Triclinic Fe10CoNi from first principles

Fe10CoNi was derived from Fe5Co (C2/m) by replacing 50% of the Co by Ni in an ordered pattern.

Method
The geometry is from r2SCAN (our DFT code, 500 eV cutoff) under symmetry constraints. Values from the hybrid HSE06 (our DFT code) and PBEsol (our DFT code) follow a separate relaxation.

Computing times, on virtual CPUs of a shared AMD EPYC server
Method | k-points | One run
r2SCAN (our DFT code) | 8×6×6 | 2.7 min on 4 CPUs
PBEsol (our DFT code) | 8×6×6 | 3.8 min on 2 CPUs
TM (VASP) | 8×6×6 | not given
r2SCAN (our DFT code, second run) | 8×6×6 | 88 s on 4 CPUs
HISS (our DFT code) | 8×6×6 | 3.8 min on 16 CPUs
HSE06 (our DFT code) | 8×6×6 | 3.2 min on 16 CPUs
PBEsol+DMFT (w2dynamics) | 8×6×6 | not given
One run is the wall time to compute the 12-atom cell from scratch, at fixed geometry with those k-points, plus any analysis of its bands, orbitals and charges, which differs between methods. DMFT's k-points and times are for primitive cells, which can have fewer atoms, and one run covers its bands and all the iterations of its loop.

r2SCAN tends to overstate a metal's moments. HSE06 tends to make a metal's bands too wide and its moments too large, so a GGA is often nearer to measurement. The spins were started parallel, and another order may lie lower.

Properties
Property | Method and value
Formation energy (eV/atom) | r2SCAN gives −0.081, HSE06 gives −0.142, PBEsol gives 0.019
Spin moment per atom (μB) | r2SCAN gives 2.47, HSE06 gives 2.64, PBEsol gives 2.23
Volume per atom (Å³) | r2SCAN gives 11.58, HSE06 gives 12.09, PBEsol gives 11.05
Bulk modulus (GPa) | r2SCAN gives 192, PBEsol gives 185

It has no band gap in r2SCAN, and the states at the Fermi level are mainly Fe d. It has none in HISS or HSE06 either. The machine-learned potential SevenNet-0 disagrees on the bulk modulus, giving 132 GPa. Dynamical mean-field theory (PBEsol+DMFT in w2dynamics; U = 7.3 eV and J = 0.88 eV on Co d; U = 6.6 eV and J = 0.82 eV on Fe d; U = 8.5 eV and J = 0.93 eV on Ni d) describes the paramagnet at 600 K. Such results depend on U and J. The paramagnet is a bad metal, in which d electrons of Fe scatter too strongly to form quasiparticles, so it has no mass enhancement. It has unscreened d moments of up to 2.0 μB.

Stability
At 0 K, PBEsol finds no imaginary vibration at the zone centre. Its r2SCAN energy of mixing from Fe5Co and Fe5Ni in the C2/m structure is −8 meV/atom.

Structure
data_Fe10CoNi
_symmetry_space_group_name_H-M 'P-1'
_symmetry_Int_Tables_number 2
_cell_length_a 4.74
_cell_length_b 5.694
_cell_length_c 6.211
_cell_angle_alpha 103.26
_cell_angle_beta 110.41
_cell_angle_gamma 107.5
loop_
_atom_site_label
_atom_site_fract_x
_atom_site_fract_y
_atom_site_fract_z
Fe1 0.0021 0.7515 0.0021
Fe2 0.0019 0.0861 0.334
Fe3 0.0033 0.5821 0.3334
Fe4 0.4997 0.6649 0.1689
Fe5 0.498 0.1686 0.1672
Ni1 0.5 0 0.5
Co1 0.5 0.5 0.5